Crystal record: AuZnSb (F-43m)

The starting structure is a calculated one from the Alexandria database (agm002193836).

How was it computed?
r2SCAN: meta-GGA DFT (VASP), gave the structure
HSE06: hybrid DFT (VASP), relaxed for itself
PBEsol: plane-wave DFT (VASP), relaxed for itself

Computing times, on virtual CPUs of a shared Intel Xeon server
Method | k-points | One run
r2SCAN (VASP) | 9×9×9 | not given
r2SCAN (GPAW) | 9×9×9 | 63 s on 2 CPUs
PBEsol (VASP) | 9×9×9 | not given
r2SCAN+D3(BJ) (GPAW) | 9×9×9 | 69 s on 2 CPUs
HSE06 (VASP) | 8×8×8 | not given
RPA@r2SCAN (VASP) | n/a | not given
One run is the wall time to compute the 3-atom cell from scratch, at fixed geometry with those k-points, plus any analysis of its bands, orbitals and charges, which differs between methods. HSE06 (VASP) takes its exact exchange from every second k-point along each axis. The RPA's time for a cell covers about twenty starts of its program, on the primitive cell and several k-meshes, which count as one run.

A machine-learned potential finds that this structure, once disturbed, distorts and gains at least 10 meV per atom. The Fermi velocity is from interpolated bands, which at times puts it 10 to 20% too low. HSE06 tends to make a metal's bands too wide and its moments too large, so a GGA is often nearer to measurement. The density of states is a broadened average over interpolated bands, and can be 20% or more from the value at the Fermi level itself.

Where are the atoms?
data_AuZnSb
_symmetry_space_group_name_H-M 'F-43m'
_symmetry_Int_Tables_number 216
_cell_length_a 6.381
_cell_length_b 6.381
_cell_length_c 6.381
_cell_angle_alpha 90
_cell_angle_beta 90
_cell_angle_gamma 90
loop_
_atom_site_label
_atom_site_fract_x
_atom_site_fract_y
_atom_site_fract_z
Zn1 0.25 0.25 0.25
Sb1 0.25 0.25 0.75
Au1 0 0 0

What does the calculation predict?
Property | r2SCAN | HSE06 | PBEsol
Formation energy (eV/atom) | −0.085 | −0.116 | −0.084
Volume per atom (Å³) | 21.65 | 21.74 | 21.25
Bulk modulus (GPa) | n/a | n/a | 93
Density of states at E_F (states/eV per atom) | 0.23 | 0.20 | 0.26
Highest phonon at Γ (cm⁻¹) | n/a | n/a | 133
Mean Fermi velocity (10⁵ m/s) | 10.2 | 11.4 | 9.9

It has no band gap in r2SCAN. It has none in HSE06 either.

What is known of its stability?
At 0 K, PBEsol finds no imaginary vibration at the zone centre, though the machine-learned potential PET-OMat-S finds almost no stiffness against one strain. The RPA's numerical error is about 5 meV per atom in a crystal with a clear gap and 15 in one without, or at times three times that, so it doesn't resolve smaller differences. In RPA@r2SCAN (VASP), at the r2SCAN geometry, this crystal's formation energy from the elements is −0.077 eV/atom.